Relaxed structures: Mg2Ag5

Films of Mg2Ag5 with (001) faces were cut to different thicknesses. Each has the bulk's composition, and bare surfaces. Indices refer to the conventional cell of the ordered crystal (C2/m). On the cubic axes of the simpler crystal in which Mg and Ag aren't told apart, (001) is of the type {210}. The in-plane lattice was held at the bulk's, and all atoms relaxed.

The (001) surface of Mg2Ag5 (C2/m), 6.6 Å film, relaxed in PBE (VASP):
7
Lattice="5.1093 -0.0117 0 -1.6437 3.766 0 0 0 18.6553" pbc="T T F"
Ag 3.013 1.315 6.663
Mg 0.45 0.196 7.468
Ag 1.3 2.809 8.343
Ag 3.881 1.694 9.328
Ag 1.352 0.59 10.313
Mg 2.202 3.203 11.187
Ag -0.361 2.084 11.992

The (001) surface of Mg2Ag5 (C2/m), 13.2 Å film, relaxed in PBE (VASP):
14
Lattice="5.1093 -0.0117 0 -1.6437 3.766 0 0 0 25.2611" pbc="T T F"
Ag 3.079 1.344 6.669
Mg 0.493 0.215 7.444
Ag 1.348 2.83 8.339
Ag 3.935 1.717 9.362
Ag 1.334 0.582 10.27
Mg 2.19 3.197 11.15
Ag -0.369 2.081 12.175
Ag 2.207 0.963 13.086
Mg 3.114 3.601 14.111
Ag 0.504 2.462 14.991
Ag 3.012 1.315 15.899
Ag 0.49 0.214 16.922
Mg 1.345 2.829 17.818
Ag 3.868 1.688 18.592

The (001) surface of Mg2Ag5 (C2/m), 19.8 Å film, relaxed in PBE (VASP):
21
Lattice="5.1093 -0.0117 0 -1.6437 3.766 0 0 0 31.867" pbc="T T F"
Ag 3.061 1.336 6.721
Mg 0.478 0.208 7.493
Ag 1.322 2.818 8.375
Ag 3.919 1.71 9.395
Ag 1.323 0.578 10.321
Mg 2.176 3.191 11.179
Ag -0.374 2.078 12.193
Ag 2.211 0.965 13.128
Mg 3.125 3.606 14.109
Ag 0.534 2.475 14.993
Ag 3.067 1.338 15.933
Ag 0.49 0.214 16.874
Mg 1.365 2.837 17.758
Ag 3.922 1.712 18.739
Ag 1.399 0.61 19.674
Mg 2.314 3.252 20.688
Ag -0.299 2.111 21.546
Ag 2.215 0.967 22.472
Ag 3.168 3.625 23.492
Mg 0.547 2.48 24.374
Ag 3.072 1.341 25.146
